Relaxed structures: Cs2Li4PSb

In Cs2Li4PSb, every Cs atom was replaced by Na, K or Rb. Each began in the structure of Cs2Li4PSb, and the atoms and the lattice relaxed within its symmetry.

Cs2Li4PSb (Pmm2), relaxed in PBEsol (VASP):
{"group": "Pmm2", "cell": {"a": 4.553, "b": 7.107, "c": 6.796}, "sites": [["Cs", "1a", 0, 0, 0.0041], ["Cs", "1d", 0.5, 0.5, 0.1975], ["Li", "2g", 0, 0.1742, 0.5034], ["Li", "2h", 0.5, 0.2952, 0.6634], ["P", "1c", 0.5, 0, 0.4609], ["Sb", "1b", 0, 0.5, 0.733]]}

Cs2Li4PSb (Pmm2), relaxed in PBEsol+D4 (our DFT code):
{"group": "Pmm2", "cell": {"a": 4.525, "b": 7.039, "c": 6.754}, "sites": [["Cs", "1a", 0, 0, 0.0047], ["Cs", "1d", 0.5, 0.5, 0.198], ["Li", "2g", 0, 0.175, 0.5025], ["Li", "2h", 0.5, 0.2945, 0.6642], ["P", "1c", 0.5, 0, 0.4583], ["Sb", "1b", 0, 0.5, 0.7347]]}

Cs2Li4PSb (Pmm2), relaxed in optPBE-vdW (VASP):
{"group": "Pmm2", "cell": {"a": 4.593, "b": 7.222, "c": 6.918}, "sites": [["Cs", "1a", 0, 0, 0.0058], ["Cs", "1d", 0.5, 0.5, 0.1949], ["Li", "2g", 0, 0.1724, 0.5071], ["Li", "2h", 0.5, 0.2963, 0.66], ["P", "1c", 0.5, 0, 0.4661], ["Sb", "1b", 0, 0.5, 0.7282]]}

Cs2Li4PSb (Pmm2), relaxed in HISS+SOC (our DFT code):
{"group": "Pmm2", "cell": {"a": 4.568, "b": 7.224, "c": 6.841}, "sites": [["Cs", "1a", 0, 0, 0.0035], ["Cs", "1d", 0.5, 0.5, 0.1959], ["Li", "2g", 0, 0.1712, 0.5081], ["Li", "2h", 0.5, 0.2976, 0.6595], ["P", "1c", 0.5, 0, 0.4693], ["Sb", "1b", 0, 0.5, 0.7253]]}

Na2Li4PSb (Pmm2), relaxed in PBEsol (VASP):
{"group": "Pmm2", "cell": {"a": 4.492, "b": 5.884, "c": 6.077}, "sites": [["Li", "2g", 0, 0.2121, 0.4591], ["Li", "2h", 0.5, 0.2625, 0.6993], ["Na", "1a", 0, 0, 0.0229], ["Na", "1d", 0.5, 0.5, 0.1893], ["P", "1c", 0.5, 0, 0.3785], ["Sb", "1b", 0, 0.5, 0.8217]]}

Na2Li4PSb (Pmm2), relaxed in r2SCAN (our DFT code):
{"group": "Pmm2", "cell": {"a": 4.506, "b": 5.83, "c": 6.278}, "sites": [["Li", "2g", 0, 0.2121, 0.4657], ["Li", "2h", 0.5, 0.2635, 0.693], ["Na", "1a", 0, 0, 0.0351], ["Na", "1d", 0.5, 0.5, 0.1773], ["P", "1c", 0.5, 0, 0.3795], ["Sb", "1b", 0, 0.5, 0.8198]]}

Na2Li4PSb (Pmm2), relaxed in PBEsol+D4 (our DFT code) (doubtful: it relaxed to a cell whose proportions differ from the given one's by over 8%):
{"group": "Pmm2", "cell": {"a": 4.48, "b": 5.928, "c": 5.88}, "sites": [["Li", "2g", 0, 0.2114, 0.4541], ["Li", "2h", 0.5, 0.2627, 0.7046], ["Na", "1a", 0, 0, 0.0128], ["Na", "1d", 0.5, 0.5, 0.1986], ["P", "1c", 0.5, 0, 0.377], ["Sb", "1b", 0, 0.5, 0.8232]]}

Na2Li4PSb (Pmm2), relaxed in optPBE-vdW (VASP):
{"group": "Pmm2", "cell": {"a": 4.522, "b": 5.854, "c": 6.273}, "sites": [["Li", "2g", 0, 0.2126, 0.4639], ["Li", "2h", 0.5, 0.2624, 0.6938], ["Na", "1a", 0, 0, 0.0324], ["Na", "1d", 0.5, 0.5, 0.1811], ["P", "1c", 0.5, 0, 0.3793], ["Sb", "1b", 0, 0.5, 0.821]]}

Na2Li4PSb (Pmm2), relaxed in HISS+SOC (our DFT code):
{"group": "Pmm2", "cell": {"a": 4.487, "b": 5.81, "c": 6.326}, "sites": [["Li", "2g", 0, 0.211, 0.467], ["Li", "2h", 0.5, 0.2636, 0.6914], ["Na", "1a", 0, 0, 0.0379], ["Na", "1d", 0.5, 0.5, 0.1752], ["P", "1c", 0.5, 0, 0.3813], ["Sb", "1b", 0, 0.5, 0.818]]}

K2Li4PSb (Pmm2), relaxed in PBEsol+D4 (our DFT code):
{"group": "Pmm2", "cell": {"a": 4.492, "b": 6.665, "c": 6.297}, "sites": [["K", "1a", 0, 0, 0.0011], ["K", "1d", 0.5, 0.5, 0.2062], ["Li", "2g", 0, 0.1854, 0.4821], ["Li", "2h", 0.5, 0.2836, 0.682], ["P", "1c", 0.5, 0, 0.425], ["Sb", "1b", 0, 0.5, 0.7685]]}

K2Li4PSb (Pmm2), relaxed in optPBE-vdW (VASP):
{"group": "Pmm2", "cell": {"a": 4.552, "b": 6.78, "c": 6.426}, "sites": [["K", "1a", 0, 0, 0.0034], ["K", "1d", 0.5, 0.5, 0.204], ["Li", "2g", 0, 0.1838, 0.4853], ["Li", "2h", 0.5, 0.2848, 0.6784], ["P", "1c", 0.5, 0, 0.4282], ["Sb", "1b", 0, 0.5, 0.7661]]}

K2Li4PSb (Pmm2), relaxed in HISS+SOC (our DFT code):
{"group": "Pmm2", "cell": {"a": 4.523, "b": 6.798, "c": 6.397}, "sites": [["K", "1a", 0, 0, 0.0034], ["K", "1d", 0.5, 0.5, 0.2033], ["Li", "2g", 0, 0.1815, 0.4873], ["Li", "2h", 0.5, 0.287, 0.677], ["P", "1c", 0.5, 0, 0.4326], ["Sb", "1b", 0, 0.5, 0.7614]]}

Rb2Li4PSb (Pmm2), relaxed in PBEsol (VASP):
{"group": "Pmm2", "cell": {"a": 4.532, "b": 6.959, "c": 6.535}, "sites": [["Li", "2g", 0, 0.1782, 0.4937], ["Li", "2h", 0.5, 0.2908, 0.6722], ["P", "1c", 0.5, 0, 0.4462], ["Rb", "1a", 0, 0, 0.0011], ["Rb", "1d", 0.5, 0.5, 0.2023], ["Sb", "1b", 0, 0.5, 0.7479]]}

Rb2Li4PSb (Pmm2), relaxed in r2SCAN (our DFT code):
{"group": "Pmm2", "cell": {"a": 4.561, "b": 7.068, "c": 6.586}, "sites": [["Li", "2g", 0, 0.1761, 0.4974], ["Li", "2h", 0.5, 0.2932, 0.6691], ["P", "1c", 0.5, 0, 0.4521], ["Rb", "1a", 0, 0, 0.0012], ["Rb", "1d", 0.5, 0.5, 0.2008], ["Sb", "1b", 0, 0.5, 0.7418]]}

Rb2Li4PSb (Pmm2), relaxed in PBEsol+D4 (our DFT code):
{"group": "Pmm2", "cell": {"a": 4.509, "b": 6.905, "c": 6.489}, "sites": [["Li", "2g", 0, 0.1789, 0.4928], ["Li", "2h", 0.5, 0.2903, 0.673], ["P", "1c", 0.5, 0, 0.4442], ["Rb", "1a", 0, 0, 0.0009], ["Rb", "1d", 0.5, 0.5, 0.2031], ["Sb", "1b", 0, 0.5, 0.7492]]}

Rb2Li4PSb (Pmm2), relaxed in optPBE-vdW (VASP):
{"group": "Pmm2", "cell": {"a": 4.57, "b": 7.043, "c": 6.624}, "sites": [["Li", "2g", 0, 0.177, 0.4962], ["Li", "2h", 0.5, 0.2914, 0.6695], ["P", "1c", 0.5, 0, 0.4487], ["Rb", "1a", 0, 0, 0.0028], ["Rb", "1d", 0.5, 0.5, 0.2008], ["Sb", "1b", 0, 0.5, 0.7455]]}

Rb2Li4PSb (Pmm2), relaxed in HISS+SOC (our DFT code):
{"group": "Pmm2", "cell": {"a": 4.542, "b": 7.058, "c": 6.567}, "sites": [["Li", "2g", 0, 0.1752, 0.4978], ["Li", "2h", 0.5, 0.2934, 0.6684], ["P", "1c", 0.5, 0, 0.453], ["Rb", "1a", 0, 0, 0.0014], ["Rb", "1d", 0.5, 0.5, 0.2008], ["Sb", "1b", 0, 0.5, 0.7414]]}

Rb2Li4PSb (Pmm2), held on the lattice of Cs2Li4PSb, relaxed in HSE06 (our DFT code):
{"group": "Pmm2", "cell": {"a": 4.57, "b": 7.237, "c": 6.862}, "sites": [["Li", "2g", 0, 0.1725, 0.5042], ["Li", "2h", 0.5, 0.2964, 0.6626], ["P", "1c", 0.5, 0, 0.462], ["Rb", "1a", 0, 0, 0.0022], ["Rb", "1d", 0.5, 0.5, 0.1955], ["Sb", "1b", 0, 0.5, 0.7359]]}

Rb2Li4PSb (Pmm2), held on the lattice of Cs2Li4PSb, relaxed in PBEsol (VASP):
{"group": "Pmm2", "cell": {"a": 4.553, "b": 7.108, "c": 6.796}, "sites": [["Li", "2g", 0, 0.1758, 0.4989], ["Li", "2h", 0.5, 0.2934, 0.667], ["P", "1c", 0.5, 0, 0.4529], ["Rb", "1a", 0, 0, 0.0036], ["Rb", "1d", 0.5, 0.5, 0.197], ["Sb", "1b", 0, 0.5, 0.7438]]}

Rb2Li4PSb (Pmm2), held on the lattice of Cs2Li4PSb, relaxed in r2SCAN (our DFT code):
{"group": "Pmm2", "cell": {"a": 4.586, "b": 7.234, "c": 6.894}, "sites": [["Li", "2g", 0, 0.1736, 0.503], ["Li", "2h", 0.5, 0.2959, 0.6638], ["P", "1c", 0.5, 0, 0.4593], ["Rb", "1a", 0, 0, 0.0035], ["Rb", "1d", 0.5, 0.5, 0.1954], ["Sb", "1b", 0, 0.5, 0.7374]]}

Rb2Li4PSb (Pmm2), held on the lattice of Cs2Li4PSb, relaxed in PBEsol+D4 (our DFT code):
{"group": "Pmm2", "cell": {"a": 4.525, "b": 7.039, "c": 6.754}, "sites": [["Li", "2g", 0, 0.1767, 0.4977], ["Li", "2h", 0.5, 0.2926, 0.668], ["P", "1c", 0.5, 0, 0.4498], ["Rb", "1a", 0, 0, 0.0041], ["Rb", "1d", 0.5, 0.5, 0.1981], ["Sb", "1b", 0, 0.5, 0.7458]]}

Rb2Li4PSb (Pmm2), held on the lattice of Cs2Li4PSb, relaxed in optPBE-vdW (VASP):
{"group": "Pmm2", "cell": {"a": 4.593, "b": 7.223, "c": 6.917}, "sites": [["Li", "2g", 0, 0.1742, 0.5014], ["Li", "2h", 0.5, 0.2943, 0.6643], ["P", "1c", 0.5, 0, 0.4563], ["Rb", "1a", 0, 0, 0.0052], ["Rb", "1d", 0.5, 0.5, 0.1954], ["Sb", "1b", 0, 0.5, 0.7407]]}

Rb2Li4PSb (Pmm2), held on the lattice of Cs2Li4PSb, relaxed in HISS+SOC (our DFT code):
{"group": "Pmm2", "cell": {"a": 4.568, "b": 7.225, "c": 6.84}, "sites": [["Li", "2g", 0, 0.1725, 0.5034], ["Li", "2h", 0.5, 0.296, 0.6632], ["P", "1c", 0.5, 0, 0.4608], ["Rb", "1a", 0, 0, 0.0032], ["Rb", "1d", 0.5, 0.5, 0.1953], ["Sb", "1b", 0, 0.5, 0.7365]]}
